Tetragonal La2Ir2GeSi from first principles

This crystal was built from La2Ru2GeSi (P4mm) by replacing Ru by Ir.

Method
The geometry is from r2SCAN (our DFT code, 500 eV cutoff) under symmetry constraints. Values from PBEsol (our DFT code) and the machine-learned potential PET-MAD-S 1.6 follow a separate relaxation.

Computing times, on virtual CPUs of a shared AMD EPYC server
Method | k-points | One run
r2SCAN (our DFT code) | 10×10×6 | 1.9 min on 1 CPU
PBEsol (our DFT code) | 10×10×6 | 63 s on 1 CPU
r2SCAN+SOC (our DFT code) | 10×10×6 | 2.1 min on 2 CPUs
PET-MAD-S 1.6 | n/a | under 1 s on 1 CPU
One run is the wall time to compute the 6-atom cell from scratch, at fixed geometry with those k-points, plus any analysis of its bands, orbitals and charges, which differs between methods.

Properties
Property | Method and value
Formation energy (eV/atom) | r2SCAN gives −0.944, PBEsol gives −0.884, PET-MAD-S 1.6 gives −0.911
Volume per atom (Å³) | r2SCAN gives 22.17, PBEsol gives 20.95, PET-MAD-S 1.6 gives 22.09
Bulk modulus (GPa) | PBEsol gives 77, PET-MAD-S 1.6 gives 55
Shear modulus (GPa) | PBEsol gives 46, PET-MAD-S 1.6 gives 43
Debye temperature from elasticity (K) | PBEsol gives 256, PET-MAD-S 1.6 gives 249
Highest TO phonon at Γ (cm⁻¹) | PBEsol gives 343, PET-MAD-S 1.6 gives 320

It has no band gap in r2SCAN. LDA in the program GPAW has no result, as it didn't converge within the allowed steps.

Stability
At 0 K, PBEsol finds no imaginary vibration at the zone centre.

Structure
The crystal is tetragonal (P4mm). Its primitive cell in JSON:
{"lattice_angstrom": [[4.1408, 0.0, 0.0], [0.0, 4.1408, 0.0], [0.0, 0.0, 7.7588]], "species": ["Si", "Ge", "Ir", "Ir", "La", "La"], "fractional": [[0.5, 0.5, 0.8573], [0.0, 0.0, 0.5019], [0.5, 0.0, 0.6912], [0.0, 0.5, 0.6912], [0.0, 0.0, 0.9966], [0.5, 0.5, 0.3746]]}